Crystal record: HfTi3VN5 (R3m)

This crystal was derived from HfTi3NbN5 (R3m; itself made from TiN by substitution) by replacing Nb by V.

How was it computed?
PBE: plane-wave DFT (Quantum ESPRESSO), gave the structure
SevenNet-l3i5: machine-learned potential, relaxed for itself

Computing times, on virtual CPUs of a shared server
Method | k-points | One run
PBE (Quantum ESPRESSO) | 12×12×12 | 3.9 min on 16 CPUs
r2SCAN (VASP) | 12×12×12 | not given
SevenNet-l3i5 | n/a | under 1 s on 1 CPU
One run is the wall time to compute the 10-atom cell from scratch, at fixed geometry with those k-points, plus any analysis of its bands, orbitals and charges, which differs between methods.

The density of states is a broadened average over interpolated bands, and can be 20% or more from the value at the Fermi level itself.

Where are the atoms?
The crystal is trigonal (R3m). Its primitive cell in JSON:
{"lattice_angstrom": [[1.5198, -2.6324, 0.0], [1.5198, 2.6324, 0.0], [-1.5198, 0.8775, 12.3146]], "species": ["N", "N", "N", "N", "N", "Ti", "Ti", "Ti", "V", "Hf"], "fractional": [[0.6076, 0.3038, 0.9114], [0.7943, 0.8971, 0.6914], [0.9948, 0.4974, 0.4921], [0.1976, 0.0988, 0.2965], [0.4055, 0.7028, 0.1083], [0.0087, 0.0044, 0.0131], [0.3942, 0.1971, 0.5913], [0.5962, 0.7981, 0.3942], [0.8007, 0.4004, 0.2011], [0.2004, 0.6002, 0.8007]]}

What does the calculation predict?
Formation energy (eV/atom): PBE gives −1.559, SevenNet-l3i5 gives −1.597
Volume per atom (Å³): PBE gives 9.85, SevenNet-l3i5 gives 9.85
Bulk modulus (GPa): SevenNet-l3i5 gives 276
Density of states at E_F (states/eV per atom): PBE gives 0.50

It has no band gap in PBE, and the states at the Fermi level are mainly Ti d and V d.

What is known of its stability?
At 0 K, SevenNet-l3i5 finds it unstable, with imaginary vibration in a supercell of 40 atoms (down to 67i cm⁻¹).